Relaxed structures: Ba5Ca

Films of Ba5Ca with (010) faces were cut to different thicknesses. Each has the bulk's composition, and bare surfaces. Indices refer to the conventional cell of the ordered crystal (Amm2). On the hexagonal axes of the simpler crystal in which Ca and Ba aren't told apart, (010) is of the type {11-20}. The in-plane lattice was held at the bulk's, and all atoms relaxed.

Ba5Ca (Amm2), relaxed in LDA (SIESTA) (doubtful: it relaxed to a cell whose proportions differ from the given one's by over 8%):
{"group": "Amm2", "cell": {"a": 6.508, "b": 3.822, "c": 22.059}, "sites": [["Ba", "2a", 0, 0, 0.0104], ["Ba", "2a", 0, 0, 0.3494], ["Ba", "2a", 0, 0, 0.6804], ["Ba", "2b", 0.5, 0, 0.1005], ["Ba", "2b", 0.5, 0, 0.773], ["Ca", "2b", 0.5, 0, 0.4378]]}

The (010) surface of Ba5Ca (Amm2), 4.3 Å film, relaxed in r2SCAN (our DFT code):
12
Lattice="23.0517 0 0 0 7.2522 0 0 0 15.128" pbc="T T F"
Ba 12.095 0 6.169
Ba 8.269 3.626 6.198
Ba 15.923 3.626 6.193
Ba 4.369 0 6.276
Ba 19.825 0 6.27
Ca 0.572 3.626 6.782
Ca 12.098 3.626 8.346
Ba 8.3 0 8.858
Ba 15.894 0 8.852
Ba 4.397 3.626 8.935
Ba 19.795 3.626 8.93
Ba 0.569 0 8.959

The (010) surface of Ba5Ca (Amm2), 4.3 Å film, relaxed in PBEsol (our DFT code):
12
Lattice="22.086 0 0 0 6.9405 0 0 0 15.128" pbc="T T F"
Ba 11.587 0 6.151
Ba 7.906 3.47 6.201
Ba 15.272 3.47 6.193
Ba 4.165 0 6.297
Ba 19.016 0 6.289
Ca 0.549 3.47 6.76
Ca 11.592 3.47 8.368
Ba 7.973 0 8.839
Ba 15.208 0 8.831
Ba 4.229 3.47 8.935
Ba 18.949 3.47 8.927
Ba 0.544 0 8.977

The (010) surface of Ba5Ca (Amm2), 4.3 Å film, relaxed in LDA (SIESTA):
12
Lattice="22.0657 0 0 0 6.5071 0 0 0 15.128" pbc="T T F"
Ba 7.884 3.254 6.306
Ba 15.274 3.254 6.308
Ba 4.237 0 6.362
Ba 11.579 0 6.394
Ba 18.921 0 6.363
Ca 0.545 3.254 6.631
Ca 11.578 3.254 8.497
Ba 0.546 0 8.734
Ba 7.888 0 8.765
Ba 15.27 0 8.766
Ba 4.242 3.254 8.82
Ba 18.916 3.254 8.822

The (010) surface of Ba5Ca (Amm2), 6.4 Å film, relaxed in r2SCAN (our DFT code):
18
Lattice="23.0517 0 0 0 7.2522 0 0 0 17.2559" pbc="T T F"
Ba 4.378 0 6.201
Ba 19.797 0 6.199
Ba 8.394 3.626 6.271
Ba 15.806 3.626 6.271
Ba 12.095 0 6.396
Ca 0.582 3.626 6.654
Ba 0.564 0 8.628
Ba 8.19 0 8.628
Ba 15.995 0 8.628
Ba 4.409 3.626 8.628
Ca 12.1 3.626 8.628
Ba 19.796 3.626 8.628
Ca 0.582 3.626 10.602
Ba 12.095 0 10.86
Ba 8.394 3.626 10.985
Ba 15.806 3.626 10.985
Ba 4.378 0 11.055
Ba 19.797 0 11.057

The (010) surface of Ba5Ca (Amm2), 6.4 Å film, relaxed in PBEsol (our DFT code):
18
Lattice="22.086 0 0 0 6.9405 0 0 0 17.2559" pbc="T T F"
Ba 4.163 0 6.239
Ba 19.002 0 6.236
Ba 8.021 3.47 6.317
Ba 15.164 3.47 6.318
Ba 11.588 0 6.443
Ca 0.556 3.47 6.66
Ba 0.54 0 8.628
Ba 7.832 0 8.628
Ba 15.339 0 8.628
Ba 4.23 3.47 8.628
Ca 11.594 3.47 8.628
Ba 18.96 3.47 8.628
Ca 0.556 3.47 10.596
Ba 11.588 0 10.813
Ba 8.021 3.47 10.939
Ba 15.164 3.47 10.938
Ba 4.163 0 11.017
Ba 19.002 0 11.02

The (010) surface of Ba5Ca (Amm2), 6.4 Å film, relaxed in LDA (SIESTA):
18
Lattice="22.0657 0 0 0 6.5071 0 0 0 17.2559" pbc="T T F"
Ba 4.255 0 6.425
Ba 18.899 0 6.42
Ba 7.914 3.254 6.443
Ba 15.245 3.254 6.444
Ba 11.579 0 6.507
Ca 0.549 3.254 6.698
Ba 0.542 0 8.628
Ba 7.902 0 8.628
Ba 15.253 0 8.628
Ba 4.222 3.254 8.628
Ca 11.58 3.254 8.628
Ba 18.942 3.254 8.628
Ca 0.549 3.254 10.558
Ba 11.579 0 10.749
Ba 4.255 0 10.83
Ba 18.899 0 10.836
Ba 7.914 3.254 10.813
Ba 15.245 3.254 10.812

The (010) surface of Ba5Ca (Amm2), 8.5 Å film, relaxed in LDA (SIESTA) (doubtful):
24
Lattice="22.0657 0 0 0 6.5071 0 0 0 19.3839" pbc="T T F"
Ba 7.905 3.254 6.345
Ba 15.252 3.254 6.345
Ba 4.224 0 6.352
Ba 11.58 0 6.431
Ba 18.933 0 6.352
Ca 0.547 3.254 6.694
Ba 0.546 0 8.701
Ba 7.896 0 8.652
Ba 15.263 0 8.654
Ba 4.2 3.254 8.683
Ca 11.578 3.254 8.663
Ba 18.957 3.254 8.682
Ba 4.231 0 10.73
Ba 11.579 0 10.683
Ba 18.929 0 10.732
Ca 0.545 3.254 10.721
Ba 7.924 3.254 10.702
Ba 15.233 3.254 10.701
Ca 11.58 3.254 12.69
Ba 0.547 0 12.953
Ba 7.901 0 13.032
Ba 15.257 0 13.031
Ba 4.219 3.254 13.039
Ba 18.938 3.254 13.039
